Relaxed structures: LiCu2Sn

Films of LiCu2Sn with (10-10) faces were cut to different thicknesses. Each has the bulk's composition, and bare surfaces. Indices refer to the conventional cell of the ordered crystal (P63/mmc). The in-plane lattice was held at the bulk's, and all atoms relaxed.

LiCu2Sn (P63/mmc), relaxed in LDA (VASP):
{"group": "P6_3/mmc", "cell": {"a": 4.207, "c": 7.433}, "sites": [["Cu", "4f", "1/3", "2/3", 0.5896], ["Li", "2a", 0, 0, 0], ["Sn", "2c", "1/3", "2/3", 0.25]]}

The (10-10) surface of LiCu2Sn (P63/mmc), 3.6 Å film, relaxed in LDA (VASP):
8
Lattice="4.2074 0 0 0 7.4333 0 0 0 15.4293" pbc="T T F"
Sn 0 1.858 6.46
Cu 0 4.392 6.661
Cu 0 6.757 6.661
Li 2.104 0 7.715
Li 2.104 3.717 7.715
Cu 0 0.676 8.769
Cu 0 3.041 8.769
Sn 0 5.575 8.969

The (10-10) surface of LiCu2Sn (P63/mmc), 7.3 Å film, relaxed in LDA (VASP):
16
Lattice="4.2074 0 0 0 7.4333 0 0 0 19.0733" pbc="T T F"
Sn 0 1.858 6.506
Cu 0 4.383 6.667
Cu 0 6.767 6.667
Li 2.104 0.124 7.592
Li 2.104 3.592 7.592
Sn 0 5.575 8.95
Cu 0 0.67 8.99
Cu 0 3.047 8.99
Sn 2.104 1.858 10.123
Cu 2.104 4.386 10.083
Cu 2.104 6.763 10.083
Li 0 3.841 11.482
Li 0 7.309 11.482
Cu 2.104 0.666 12.406
Cu 2.104 3.05 12.406
Sn 2.104 5.575 12.567

The (10-10) surface of LiCu2Sn (P63/mmc), 10.9 Å film, relaxed in LDA (VASP):
24
Lattice="4.2074 0 0 0 7.4333 0 0 0 22.7172" pbc="T T F"
Sn 0 1.858 6.459
Cu 0 4.37 6.703
Cu 0 6.78 6.703
Li 2.104 0.241 7.586
Li 2.104 3.476 7.586
Cu 0 0.683 8.971
Cu 0 3.034 8.971
Sn 0 5.575 8.958
Cu 2.104 4.369 10.076
Cu 2.104 6.781 10.076
Sn 2.104 1.858 10.191
Li 0 0 11.359
Li 0 3.717 11.359
Sn 2.104 5.575 12.526
Cu 2.104 0.652 12.641
Cu 2.104 3.065 12.641
Cu 0 4.399 13.747
Cu 0 6.751 13.747
Sn 0 1.858 13.759
Li 2.104 3.957 15.131
Li 2.104 7.192 15.131
Cu 0 0.654 16.014
Cu 0 3.063 16.014
Sn 0 5.575 16.258
